Relaxed structures: SeS

In SeS, one Se atom in 16 (site 2 of 2) was replaced by Cl, Sb or Te. All runs used one cell of 32 atoms, in which the atoms and the lattice relaxed.

SeS (P212121), relaxed in r2SCAN+D3(BJ):
{"group": "P2_12_12_1", "cell": {"a": 6.803, "b": 7.367, "c": 8.44}, "sites": [["S", "4a", 0.1772, 0.5023, 0.4398], ["S", "4a", 0.1858, 0.9962, 0.4501], ["Se", "4a", 0.0245, 0.9406, 0.8538], ["Se", "4a", 0.0747, 0.7482, 0.3244]]}

Cl substituting for Se (site 2 of 2) in SeS (P212121), 1 in 16, spin-polarized, relaxed in r2SCAN+D3(BJ):
32
Lattice="-7.3438 6.8334 -0.0762 7.3729 6.8639 -0.0825 -0.0097 -6.7469 -8.3946" pbc="T T T"
Se 0.046 1.311 -7.94
Se -0.02 -5.598 -7.793
Cl 2.467 -1.116 -7.663
Se 2.289 5.358 -7.662
S -1.771 0.56 -6.926
S 5.541 0.595 -6.895
S 1.828 0.67 -6.869
S -5.546 0.476 -6.792
S -1.829 3.903 -5.988
S -1.854 -2.919 -5.897
S 1.812 4.006 -5.903
S -5.651 3.565 -5.522
Se -2.166 1.898 -5.169
Se 5.108 1.978 -5.151
Se -0.011 4.7 -4.945
Se 0.026 -2.181 -4.808
Se -3.702 5.684 -3.657
Se 3.68 5.65 -3.646
Se 1.428 8.359 -3.482
Se 1.417 1.636 -3.319
S -1.866 6.35 -2.701
S 5.459 6.411 -2.68
S 1.841 6.392 -2.597
S -5.493 6.486 -2.579
S -1.874 2.991 -1.764
S 1.87 9.772 -1.771
S -1.854 9.884 -1.829
S 1.866 3.001 -1.576
Se -1.428 4.973 -0.963
Se 6.037 5.009 -0.978
Se 3.683 9.108 -0.77
Se -3.652 9.159 -0.7

Cl substituting for Se (site 2 of 2) in SeS (P212121), 1 in 16, spin-polarized, relaxed in rVV10:
32
Lattice="-7.4216 6.7371 -0.0686 7.4139 6.7273 -0.0716 0.0066 -6.6435 -8.3973" pbc="T T T"
Se -0.008 1.321 -7.977
Se -0.037 -5.463 -7.828
Cl 2.488 -1.132 -7.651
Se 2.39 5.256 -7.648
S -1.841 0.497 -6.955
S 5.553 0.493 -6.931
S 1.82 0.699 -6.857
S -5.583 0.522 -6.774
S -1.861 3.898 -5.986
S -1.851 -2.831 -5.913
S 1.843 3.852 -5.848
S -5.659 3.527 -5.458
Se -2.303 1.876 -5.159
Se 5.022 1.917 -5.15
Se 0.018 4.652 -4.878
Se 0.046 -2.102 -4.74
Se -3.701 5.547 -3.714
Se 3.738 5.49 -3.694
Se 1.389 8.211 -3.496
Se 1.324 1.583 -3.313
S -1.85 6.313 -2.757
S 5.51 6.345 -2.709
S 1.846 6.199 -2.591
S -5.542 6.327 -2.568
S -1.892 2.901 -1.755
S -1.887 9.664 -1.819
S 1.832 9.642 -1.717
S 1.857 2.988 -1.525
Se -1.341 4.905 -0.969
Se 6.158 4.902 -0.967
Se 3.66 8.912 -0.689
Se -3.739 8.951 -0.637

Sb substituting for Se (site 2 of 2) in SeS (P212121), 1 in 16, spin-polarized, relaxed in r2SCAN+D3(BJ):
32
Lattice="-7.3951 6.9331 -0.0074 7.2959 6.8158 -0.0075 0.0498 -6.8647 -8.4269" pbc="T T T"
Se 0.004 -5.687 -7.805
Se -0.044 1.267 -7.815
Sb 2.382 -1.568 -7.711
Se 2.204 5.338 -7.577
S -1.847 0.539 -6.852
S -5.552 0.501 -6.768
S 5.49 0.466 -6.802
S 1.737 0.532 -6.67
S -1.772 -2.987 -5.884
S -1.863 3.878 -5.905
S 1.817 -3.037 -5.804
S 1.773 3.975 -5.826
Se -2.319 1.904 -5.102
Se 5.057 1.851 -5.07
Se 0.023 -2.229 -4.814
Se -0.04 4.656 -4.847
Se 3.655 5.64 -3.581
Se -3.687 5.687 -3.585
Se 1.441 1.509 -3.385
Se 1.409 8.403 -3.378
S 5.454 6.344 -2.596
S -1.883 6.385 -2.595
S 1.809 6.422 -2.555
S -5.529 6.466 -2.566
S -1.876 3.041 -1.652
S -1.925 9.916 -1.721
S 1.839 2.873 -1.622
S 1.791 9.763 -1.618
Se 5.937 4.944 -0.876
Se -1.451 5.023 -0.834
Se -3.731 9.121 -0.654
Se 3.594 9.093 -0.602

Sb substituting for Se (site 2 of 2) in SeS (P212121), 1 in 16, spin-polarized, relaxed in rVV10:
32
Lattice="-7.4796 6.8586 -0.0097 7.3474 6.7087 0.0001 0.0605 -6.7773 -8.4045" pbc="T T T"
Se -0.031 -5.57 -7.836
Se -0.093 1.278 -7.842
Sb 2.527 -1.548 -7.694
Se 2.29 5.279 -7.559
S -1.905 0.474 -6.862
S 5.493 0.383 -6.813
S -5.618 0.563 -6.75
S 1.747 0.561 -6.664
S -1.791 -2.901 -5.88
S -1.893 3.874 -5.884
S -5.609 3.819 -5.775
S 1.807 3.877 -5.763
Se -2.44 1.883 -5.071
Se 4.982 1.819 -5.049
Se 0.056 -2.171 -4.758
Se -0.012 4.637 -4.77
Se 3.718 5.515 -3.618
Se -3.699 5.58 -3.633
Se 1.359 1.475 -3.378
Se 1.299 8.263 -3.354
S -1.819 -0.409 -2.628
S -5.599 6.342 -2.561
S -1.884 6.362 -2.64
S 1.818 6.274 -2.523
S -1.9 2.961 -1.653
S -1.96 9.735 -1.72
S 1.831 2.889 -1.558
S 1.751 9.683 -1.565
Se 6.065 4.859 -0.862
Se -1.382 4.962 -0.83
Se -3.817 8.956 -0.595
Se 3.562 8.933 -0.536

Te substituting for Se (site 2 of 2) in SeS (P212121), 1 in 16, relaxed in r2SCAN+D3(BJ):
32
Lattice="-7.4079 6.8414 -0.0085 7.3681 6.7956 -0.0034 0.017 -6.811 -8.4802" pbc="T T T"
Se 0.014 -5.61 -7.858
Se -0.058 1.25 -7.862
Te 2.409 -1.581 -7.664
Se 2.242 5.292 -7.605
S -1.856 0.531 -6.887
S 5.574 0.478 -6.888
S -5.566 0.482 -6.805
S 1.768 0.529 -6.766
S -1.816 -2.977 -5.938
S -1.825 3.871 -5.931
S -5.598 3.843 -5.755
S 1.815 3.94 -5.845
Se 5.103 1.834 -5.139
Se -2.312 1.9 -5.135
Se -0.017 -2.213 -4.852
Se 0 4.62 -4.863
Se -3.697 5.61 -3.607
Se 3.694 5.615 -3.608
Se 1.437 1.503 -3.398
Se 1.405 8.341 -3.344
S -1.897 6.33 -2.629
S 5.498 6.326 -2.638
S -5.533 6.374 -2.571
S 1.858 6.365 -2.544
S -1.88 2.99 -1.683
S -1.921 9.809 -1.739
S 1.835 2.879 -1.649
S 1.851 9.709 -1.596
Se 5.993 4.925 -0.918
Se -1.433 4.968 -0.877
Se -3.749 9.054 -0.667
Se 3.666 9.024 -0.618

Te substituting for Se (site 2 of 2) in SeS (P212121), 1 in 16, relaxed in rVV10:
32
Lattice="-7.4638 6.75 -0.0009 7.4283 6.7098 0.0008 0.0168 -6.7299 -8.4784" pbc="T T T"
Se -0.026 -5.5 -7.907
Se -0.083 1.261 -7.898
Te 2.512 -1.576 -7.667
Se 2.354 5.225 -7.603
S 5.584 0.421 -6.92
S -1.898 0.464 -6.921
S -5.606 0.518 -6.797
S 1.788 0.552 -6.75
S -1.832 -2.89 -5.934
S -1.835 3.863 -5.927
S 1.872 3.837 -5.794
S -5.608 3.723 -5.708
Se 5.049 1.817 -5.129
Se -2.416 1.876 -5.126
Se 0.026 -2.155 -4.797
Se 0.044 4.595 -4.804
Se -3.684 5.494 -3.65
Se 3.763 5.509 -3.661
Se 1.36 1.476 -3.399
Se 1.303 8.221 -3.325
S -1.849 -0.41 -2.682
S -1.875 6.3 -2.667
S -5.576 6.236 -2.56
S 1.876 6.234 -2.53
S -1.892 2.904 -1.682
S -1.922 9.635 -1.728
S 1.82 2.889 -1.6
S 1.831 9.641 -1.543
Se -1.349 4.897 -0.869
Se 6.117 4.866 -0.909
Se -3.803 8.885 -0.608
Se 3.655 8.872 -0.56
